Relaxed structures: Ga2AlP2Sb

In Ga2AlP2Sb, every Sb atom was replaced by N or Bi. Each began in the structure of Ga2AlP2Sb, and the atoms and the lattice relaxed within its symmetry.

Ga2AlP2Bi (I-4m2), relaxed in PBEsol (Quantum ESPRESSO):
{"group": "I-4m2", "cell": {"a": 4.059, "c": 17.166}, "sites": [["Al", "2a", 0, 0, 0], ["Bi", "2c", 0, 0.5, 0.25], ["Ga", "4e", 0, 0, 0.3496], ["P", "4f", 0, 0.5, 0.5748]]}

Ga2AlP2Bi (I-4m2), held on the lattice of Ga2AlP2Sb, relaxed in r2SCAN (VASP):
{"group": "I-4m2", "cell": {"a": 4.026, "c": 16.989}, "sites": [["Al", "2a", 0, 0, 0], ["Bi", "2c", 0, 0.5, 0.25], ["Ga", "4e", 0, 0, 0.3494], ["P", "4f", 0, 0.5, 0.5747]]}

Ga2AlP2Bi (I-4m2), held on the lattice of Ga2AlP2Sb, relaxed in PBEsol (Quantum ESPRESSO):
{"group": "I-4m2", "cell": {"a": 4.019, "c": 16.919}, "sites": [["Al", "2a", 0, 0, 0], ["Bi", "2c", 0, 0.5, 0.25], ["Ga", "4e", 0, 0, 0.3498], ["P", "4f", 0, 0.5, 0.5747]]}
